Relaxed structures: In4TeSe2S

In In4TeSe2S, every Te atom was replaced by Cl, Br or I. Each began in the structure of In4TeSe2S, and the atoms and the lattice relaxed within its symmetry.

In4TeSe2S (Cm), unstable to distortion according to a learned potential, relaxed in PBE (GPAW):
{"group": "Cm", "cell": {"a": 11.694, "b": 6.904, "c": 8.24, "beta": 134.63}, "sites": [["In", "4b", 0.0035, 0.2428, 0.5113], ["In", "4b", 0.4917, 0.2606, 0.9872], ["S", "2a", 0.3402, 0.5, 0.5049], ["Se", "2a", 0.1647, 0.5, 0.8468], ["Se", "2a", 0.181, 0, 0.5148], ["Te", "2a", 0.3237, 0, 0.1366]]}
